Relaxed structures: InGaNAs

The amount of C in InGaNAs was varied, by putting it in place of one N atom in cells of 28 and 16 atoms. In each cell the atoms and the lattice relaxed.

C substituting for N in InGaNAs (R3m), 14.3% C, relaxed in PBE (VASP):
{"group": "R3", "cell": {"a": 9.757, "c": 19.983}, "sites": [["As", "3a", 0, 0, 0.6856], ["As", "9b", 0.0495, 0.2438, 0.3529], ["As", "9b", 0.1416, 0.7109, 0.6844], ["C", "3a", 0, 0, 0.2014], ["Ga", "3a", 0, 0, 0.5582], ["Ga", "9b", 0.0462, 0.2332, 0.2249], ["Ga", "9b", 0.1438, 0.7167, 0.5578], ["In", "3a", 0, 0, 0.0912], ["In", "9b", 0.0532, 0.2402, 0.7585], ["In", "9b", 0.1453, 0.7143, 0.0911], ["N", "9b", 0.0483, 0.2375, 0.8677], ["N", "9b", 0.1445, 0.7136, 0.2007]]}

C substituting for N in InGaNAs (R3m), 25% C, relaxed in PBE (VASP):
{"group": "R3m", "cell": {"a": 7.297, "c": 20.241}, "sites": [["As", "3a", 0, 0, 0.3858], ["As", "9b", 0.1695, 0.339, 0.7205], ["C", "3a", 0, 0, 0.8693], ["Ga", "3a", 0, 0, 0.5139], ["Ga", "9b", 0.0051, 0.5026, 0.5141], ["In", "3a", 0, 0, 0.9774], ["In", "9b", 0.1686, 0.3372, 0.3126], ["N", "9b", 0.0017, 0.5009, 0.8707]]}
